Computed properties of Rh5Si2Ge (Pbam)

Rh5Si2Ge was derived from Rh5Si3 (Pbam) by replacing 33.3% of the Si by Ge in an ordered pattern.

The geometry is from r2SCAN (our DFT code, 500 eV cutoff) under symmetry constraints. Values from the hybrid HSE06 (our DFT code) and the machine-learned potential MACE-MPA-0 follow a separate relaxation.

Computing times, on virtual CPUs of a shared AMD EPYC server
Method | k-points | One run
r2SCAN (our DFT code) | 6×3×8 | 1.8 min on 1 CPU
r2SCAN (VASP) | 6×3×8 | not given
HSE06 (our DFT code) | 6×3×8 | 78 s on 8 CPUs
MACE-MPA-0 | n/a | under 1 s on 1 CPU
One run is the wall time to compute the 16-atom cell from scratch, at fixed geometry with those k-points, plus any analysis of its bands, orbitals and charges, which differs between methods.

HSE06 tends to make a metal's bands too wide and its moments too large, so a GGA is often nearer to measurement. The density of states is a broadened average over interpolated bands, and can be 20% or more from the value at the Fermi level itself.

Method | Formation energy (eV/atom) | Volume per atom (Å³) | Bulk modulus (GPa) | Density of states within 0.4 eV of E_F (states/eV per atom)
r2SCAN | −0.652 | 13.63 | n/a | 0.46
HSE06 | −0.854 | 13.42 | n/a | 0.35
MACE-MPA-0 | −0.657 | 13.84 | 210 | n/a

It has no band gap in r2SCAN, and the states at the Fermi level are mainly Rh d. It has none in HSE06 either.

At 0 K, PBEsol in our DFT code finds no imaginary vibration at the zone centre. Its r2SCAN energy of mixing from Rh5Si3 and Rh5Ge3 in the Pbam structure is +22 meV/atom.

{"space_group": "Pbam (No. 55)", "abc_angstrom": [5.391, 10.452, 3.872], "angles": [90, 90, 90], "sites": [["Ge", "2c", 0, 0.5, 0], ["Si", "4h", 0.4135, 0.3414, 0.5], ["Rh", "2a", 0, 0, 0], ["Rh", "4g", 0.1682, 0.2869, 0], ["Rh", "4h", 0.3333, 0.1124, 0.5]]}